BaNiIn (P-6m2)

This crystal was modelled from BaNiZn (P-6m2) by replacing Zn by In.

r2SCAN: meta-GGA DFT, gave the structure
PBEsol: plane-wave DFT, relaxed for itself

Computing times, on virtual CPUs of a shared AMD EPYC server
Method | k-points | One run
r2SCAN | 9×9×8 | 44 s on 1 CPU
PBEsol | 9×9×8 | 28 s on 1 CPU
r2SCAN+rVV10 | 9×9×8 | 28 s on 1 CPU
HSE06 | 7×7×7 | 63 s on 2 CPUs
HSEsol | 7×7×7 | 57 s on 2 CPUs
PBEsol+DMFT (w2dynamics) | 14×14×12 | not given
One run is the wall time to compute the 3-atom cell from scratch, at fixed geometry with those k-points, plus any analysis of its bands, orbitals and charges, which differs between methods. DMFT's k-points and times are for primitive cells, which can have fewer atoms, and one run covers its bands and all the iterations of its loop.

The properties listed below are for a state with no moment on Ni. The plasma energy is the unscreened one, from the bands' slopes on the Fermi surface, which was sampled on a fine grid of its own, and not on the k-mesh. It is not the plasmon's energy, which is shifted by transitions between bands. Among metals that have been measured, Drude fits to optical data mostly come within 10% of such values for simple and noble metals. They are up to about 40% lower for transition metals and their compounds, and lower still for strongly correlated ones. The mean over directions is a root mean square. The product ρλ of resistivity and mean free path follows from the Fermi surface alone, which was sampled on a fine grid of its own, and not on the k-mesh. It assumes one mean free path λ for all electrons, and gives neither ρ nor λ by itself. The smaller it is, the less resistivity a thin film's or wire's surfaces add. As a guide to real films it is rough: among metals that have been measured, fits to resistivity against thickness match it for some, and are larger for most, at times tenfold. The mean over directions is a harmonic one.

The crystal is hexagonal (P-6m2). Its primitive cell in extended XYZ format, in Å:
3
Lattice="4.4898 0 0 -2.2449 3.8883 0 0 0 4.9594" pbc="T T T"
Ni 0 2.592 2.48
In 2.245 1.296 2.48
Ba 0 0 0

Method | Formation energy (eV/atom) | Volume per atom (Å³) | Drude plasma energy (mean over directions), in eV | Resistivity times mean free path, ρλ (mean over directions), in 10⁻¹⁶ Ω m²
r2SCAN | −0.163 | 28.86 | 4.05 | 16.2
PBEsol | −0.126 | 27.33 | 4.10 | 15.6

It has no band gap in r2SCAN, and the states at the Fermi level are mainly In p and Ni d. It has none in HSE06 or HSEsol either. Dynamical mean-field theory (PBEsol+DMFT in w2dynamics; U = 8.5 eV and J = 0.93 eV on Ni d) describes the paramagnet at 600 K. Such results depend on U and J. The paramagnet is a Fermi liquid. It has a mass enhancement of 1.2 and no large unscreened d moment.

At 0 K, PBEsol finds an imaginary vibration in a supercell of 144 atoms, which may only come from too few k-points.